Relaxed structures: SnGeC2

One point defect at a time was put into a sheet of SnGeC2: C vacancy (next to 2 Ge and 1 Sn); Ge vacancy. The perfect cell has 32 atoms. Its lattice was held, and the atoms relaxed.

A neutral C vacancy (next to 2 Ge and 1 Sn) in a sheet of SnGeC2, 32-atom cell, relaxed in PBEsol (GPAW):
31
Lattice="-6.7669 11.7205 0 -6.8459 -11.7662 0 0 0 13" pbc="T T F"
Ge -5.177 -8.863 6.5
C -6.746 -7.77 6.5
Sn -10.149 -5.86 6.5
Ge -6.741 -5.825 6.5
C -8.367 -4.831 6.5
C -5.13 -4.826 6.5
Ge -8.415 -2.926 6.5
Sn -4.778 -2.759 6.5
C -10.102 -1.957 6.5
C -6.744 -2.03 6.5
Ge -10.264 -0.052 6.5
Sn -0.113 -0.065 6.5
Sn -6.835 0.003 6.5
Ge -3.634 0.023 6.5
C -11.921 0.931 6.5
C -8.652 0.887 6.5
C -1.922 0.873 6.5
C -5.125 1.15 6.5
Sn -8.502 2.905 6.5
Sn -1.69 2.917 6.5
Ge -5.099 3.01 6.5
C -10.324 3.784 6.5
C -6.721 3.933 6.5
C -3.459 3.892 6.5
Sn -10.182 5.8 6.5
Ge -6.71 5.8 6.5
C -8.333 6.707 6.5
C -5.126 6.779 6.5
Ge -8.564 8.562 6.5
Sn -5.086 8.799 6.5
C -6.972 9.62 6.5

A neutral Ge vacancy in a sheet of SnGeC2, 32-atom cell, spin-polarized, relaxed in PBEsol (GPAW):
31
Lattice="-6.7669 11.7205 0 -6.8459 -11.7662 0 0 0 13" pbc="T T F"
Sn -8.488 -8.805 6.5
C -6.715 -7.777 6.5
Sn -10.178 -5.879 6.5
Ge -6.783 -5.87 6.5
C -8.401 -4.857 6.5
C -5.172 -4.94 6.5
Ge -8.53 -2.949 6.5
Sn -5.081 -2.922 6.5
C -10.173 -1.965 6.5
C -6.909 -2.027 6.5
C -3.418 -1.766 6.5
Ge -10.236 -0.049 6.5
Sn -6.8 -0.01 6.5
Ge -3.41 0.088 6.5
C -8.616 0.886 6.5
C -11.864 0.963 6.5
C -1.76 0.953 6.5
C -5.039 1.055 6.5
Ge -11.894 2.877 6.5
Sn -8.484 2.906 6.5
Ge -5.064 2.936 6.5
C -10.285 3.821 6.5
C -6.681 3.899 6.5
C -3.449 3.869 6.5
Ge -6.704 5.794 6.5
Sn -10.146 5.852 6.5
C -8.314 6.714 6.5
C -5.13 6.79 6.5
Sn -5.18 8.821 6.5
C -7.113 9.567 6.5
Sn -6.793 11.614 6.5
